Crystal record: Rb2K2Al3GaH16 (C2/m)

This crystal was modelled from KAlF4 (P4/mbm) by replacing 50% of the K by Rb in an ordered pattern, then replacing F by H, then replacing 25% of the Al by Ga in an ordered pattern.

Method
Structure relaxed by PBEsol in the program GPAW.

Computing times, on virtual CPUs of a shared server
Method | k-points | One run
PBEsol (GPAW) | 4×4×4 | 4.2 min on 2 CPUs
One run is the wall time to compute the 24-atom cell from scratch, at fixed geometry with those k-points, plus any analysis of its bands, orbitals and charges, which differs between methods.

A machine-learned potential finds that this structure, once disturbed, distorts and gains at least 63 meV per atom.

Structure
The crystal is monoclinic, C2/m (No. 12), with a = 10.157 Å, b = 11.011 Å, c = 7.167 Å, β = 134.8°. Its sites are H 4i (0.0411, 0, 0.287), 4i (0.5396, 0, 0.291), 4i (0.7454, 0, 0.206), 4i (0.2514, 0, 0.213), 4g (0, 0.1520, 0), 4g (0, 0.3480, 0), 4h (0, 0.3469, 1/2), 4h (0, 0.1512, 1/2); Ga 2c (0, 0, 1/2); Al 2d (0, 1/2, 1/2), 2a (0, 0, 0), 2b (0, 1/2, 0); Rb 4f (1/4, 1/4, 1/2); K 4e (1/4, 1/4, 0). K has 8 H at 2.76 Å; Rb has 8 H at 2.75 to 2.76 Å; Al has 6 H at 1.67 to 1.83 Å.

Properties
Band gap (eV): PBEsol gives 1.45
Formation energy (eV/atom): PBEsol gives −0.142
Volume per atom (Å³): PBEsol gives 11.84
Harmonic-mean electron mass (m_e): PBEsol gives 0.390
Harmonic-mean hole mass (m_e): PBEsol gives 0.64

In PBEsol the gap is direct in this ordered cell; the valence edge is mainly H s; the conduction edge is mainly Al s and Ga s.